Relaxed structures: InGaSeTe

Shear strain was applied to InGaSeTe between [11-20] and [1-100]. The strain is the decrease of the right angle between them, in hundredths of a radian. Only the atoms relaxed in the strained cells.

InGaSeTe (P3m1), relaxed in PBE+D3(BJ) (GPAW):
{"group": "P3m1", "cell": {"a": 4.047, "c": 33.375}, "sites": [["Ga", "1b", "1/3", "2/3", 0.1545], ["Ga", "1b", "1/3", "2/3", 0.5919], ["Ga", "1c", "2/3", "1/3", 0.8419], ["Ga", "1c", "2/3", "1/3", 0.9154], ["In", "1b", "1/3", "2/3", 0.0761], ["In", "1b", "1/3", "2/3", 0.6702], ["In", "1c", "2/3", "1/3", 0.337], ["In", "1c", "2/3", "1/3", 0.4201], ["Se", "1b", "1/3", "2/3", 0.4585], ["Se", "1b", "1/3", "2/3", 0.947], ["Se", "1c", "2/3", "1/3", 0.0382], ["Se", "1c", "2/3", "1/3", 0.7084], ["Te", "1b", "1/3", "2/3", 0.2909], ["Te", "1b", "1/3", "2/3", 0.8033], ["Te", "1c", "2/3", "1/3", 0.1936], ["Te", "1c", "2/3", "1/3", 0.553]]}

InGaSeTe (P3m1), +1.8% shear strain between [11-20] and [1-100], relaxed in PBE+D3(BJ) (GPAW):
16
Lattice="2.0552 3.5233 0 1.9921 -3.4869 0 0 0 -33.3743" pbc="T T T"
Se 1.996 -1.15 -31.604
Ga 2.025 1.186 -30.552
Ga 2.036 1.187 -28.096
Te 2 -1.15 -26.808
Se 2.054 1.186 -23.644
In 2.017 -1.15 -22.369
Ga 2.012 -1.15 -19.754
Te 2.048 1.186 -18.457
Se 1.993 -1.15 -15.302
In 2.029 1.187 -14.021
In 2.039 1.187 -11.247
Te 1.998 -1.15 -9.709
Te 2.048 1.186 -6.462
Ga 2.012 -1.15 -5.155
In 2.017 -1.15 -2.54
Se 2.054 1.186 -1.275

InGaSeTe (P3m1), +3.6% shear strain between [11-20] and [1-100], relaxed in PBE+D3(BJ) (GPAW):
16
Lattice="2.0867 3.5415 0 1.9606 -3.4687 0 0 0 -33.3743" pbc="T T T"
Se 1.955 -1.13 -31.606
Ga 2.012 1.205 -30.554
Ga 2.035 1.205 -28.098
Te 1.963 -1.131 -26.81
Se 2.097 1.203 -23.643
In 2.024 -1.133 -22.367
Ga 2.014 -1.133 -19.753
Te 2.084 1.203 -18.455
Se 1.949 -1.13 -15.3
In 2.022 1.206 -14.02
In 2.042 1.205 -11.246
Te 1.961 -1.13 -9.707
Te 2.084 1.203 -6.463
Ga 2.014 -1.133 -5.157
In 2.024 -1.133 -2.541
Se 2.098 1.203 -1.276

InGaSeTe (P3m1), +5.4% shear strain between [11-20] and [1-100], relaxed in PBE+D3(BJ) (GPAW):
16
Lattice="2.1183 3.5597 0 1.929 -3.4504 0 0 0 -33.3743" pbc="T T T"
Se 1.923 -1.11 -31.606
Ga 2.01 1.224 -30.554
Ga 2.045 1.224 -28.098
Te 1.937 -1.111 -26.81
Se 2.13 1.219 -23.643
In 2.02 -1.115 -22.368
Ga 2.005 -1.115 -19.753
Te 2.111 1.22 -18.455
Se 1.915 -1.109 -15.301
In 2.024 1.225 -14.02
In 2.055 1.224 -11.246
Te 1.934 -1.11 -9.707
Te 2.111 1.22 -6.462
Ga 2.006 -1.115 -5.156
In 2.021 -1.116 -2.54
Se 2.132 1.219 -1.276
